Relaxed structures: MoTe2

In a sheet of MoTe2, a fraction x of the Te atoms was replaced by Se. Every composition used one cell of 9 atoms with 6 of these sites, and the atoms and the in-plane lattice relaxed.

A sheet of Mo3Te5Se, relaxed in PBEsol (GPAW):
9
Lattice="0 5.9678 0 -5.1682 -2.9839 0 0 0 16.5813" pbc="T T F"
Te -1.723 -0.995 6.457
Te -3.445 1.989 6.457
Se 0 1.989 6.657
Mo -3.485 -1.966 8.263
Mo -1.683 1.018 8.263
Mo 0 3.933 8.263
Te -1.723 -0.995 10.06
Te -3.445 1.989 10.06
Te 0 1.989 10.135

A sheet of Mo3Te2Se4, relaxed in PBEsol (GPAW):
9
Lattice="0 5.7718 0 -4.9985 -2.8859 0 0 0 16.4286" pbc="T T F"
Te -1.666 -0.962 6.338
Se -3.332 1.924 6.606
Se 0 1.924 6.557
Mo -3.356 -1.911 8.214
Mo -1.643 0.975 8.214
Mo 0 3.821 8.214
Se -1.666 -0.962 9.822
Se 0 1.924 9.872
Te -3.332 1.924 10.09

A sheet of Mo3TeSe5, relaxed in PBEsol (GPAW):
9
Lattice="0 5.7156 0 -4.9499 -2.8578 0 0 0 16.3777" pbc="T T F"
Se -1.65 -0.953 6.545
Se -3.3 1.905 6.498
Se 0 1.905 6.498
Mo -3.322 -1.918 8.162
Mo -4.928 0.94 8.162
Mo -1.65 0.978 8.162
Se -3.3 1.905 9.819
Se 0 1.905 9.819
Te -1.65 -0.953 10.037
